Relaxed structures: Be2AsI

In Be2AsI, every As atom was replaced by P, Sb or Bi. Each began in the structure of Be2AsI, and the atoms and the lattice relaxed within its symmetry.

Be2PI (P3m1), held on the lattice of Be2AsI, relaxed in PBE+D3(BJ) (VASP):
{"group": "P3m1", "cell": {"a": 3.796, "c": 6.748}, "sites": [["Be", "1a", 0, 0, 0.5817], ["Be", "1c", "2/3", "1/3", 0.8916], ["I", "1c", "2/3", "1/3", 0.3918], ["P", "1a", 0, 0, 0.8849]]}
